Trigonal NaCaCrF6 from first principles

The starting structure is that of LiCaGaF6 (P-31c), with Ga replaced by Cr, and Li replaced by Na.

Method
VASP relaxed the atoms and the lattice in PBE+U, with PBE PAW potentials (F, Na_pv, Ca_pv, Cr_pv), a 520 eV cutoff, Gaussian smearing of 0.05 eV, U = 3.7 eV on Cr d and 5×5×3 k-points along the computed cell's own vectors. r2SCAN was run once at that geometry, with no U, from the same starting spins. Its potential for Cr has the 3p shell in the core. The spins are collinear and spin–orbit coupling is left out, so no moment has an orbital part. An atom's moment is the part within a sphere round it, so the atoms' moments needn't add up to the cell's. In a test, such moments on V to Ni lay typically 0.2 to 0.4 μB from measured ordered moments. In a test, a search of spin orders like the one below ended with antiparallel spins for three in four known antiferromagnets, and with parallel ones for seven in eight ferromagnets.

Computing times, on virtual CPUs of a shared server
Method | k-points | Work | Runs | Total CPU time
PBE+U (VASP) | 5×5×3 | 1 cell of 18 atoms, relaxed | 3 | 30 min
r2SCAN (VASP) | 5×5×3 | 1 cell of 18 atoms, fixed geometry | 1 | 27 min
A total includes any relaxation, mostly from another method's geometry, and further runs for band edges, spin states, other properties or references, whose cells and meshes can differ.

The PBE+U formation energy is against the pure elements, each relaxed by the same method but with no U on Cr. It includes the fitted corrections of Wang et al. (2021) that the Materials Project uses: −0.462 eV for each F and −1.999 eV for each Cr. In a test on known compounds, such values lay typically 0.05 eV per atom from measured enthalpies, and over 0.18 in one case of ten. It doesn't show whether the crystal is stable against other compounds.

Structure
The crystal is trigonal, P-31c (No. 163), with a = 5.504 Å, c = 9.613 Å. These and the sites are of the conventional cell, and the computed one has 18 atoms.

Element | Site | Position | Spin moment in PBE+U (μB) | Spin moment in r2SCAN (μB)
F | 12i | 0.3678, 0.0462, 0.1350 | 0.00 | 0.01
Na | 2c | 1/3, 2/3, 1/4 | 0.00 | 0.00
Ca | 2b | 0, 0, 0 | 0.00 | 0.00
Cr | 2d | 2/3, 1/3, 1/4 | 2.91 | 2.87

Results
Net spin moment of the 18-atom cell: PBE+U gives 6.00 μB, r2SCAN gives 6.00 μB
Formation energy: PBE+U gives −3.475 eV/atom
Volume: PBE+U gives 14.01 Å³ per atom

In PBE+U the state given has parallel spins, and a gap at the computed k-points. Its spins started with sizes of 4 μB on Cr. The crystal was first relaxed from a start with parallel spins, and one other pattern of signs was then tried at that geometry. The first state is the one given. The other had antiparallel spins that cancel, and lay within 1 meV per atom of Cr of it, above or below. So small a difference leaves the true order open. The relaxation kept the symmetry of the atoms and their starting spins. Any distortions of under 0.02 Å were then averaged out.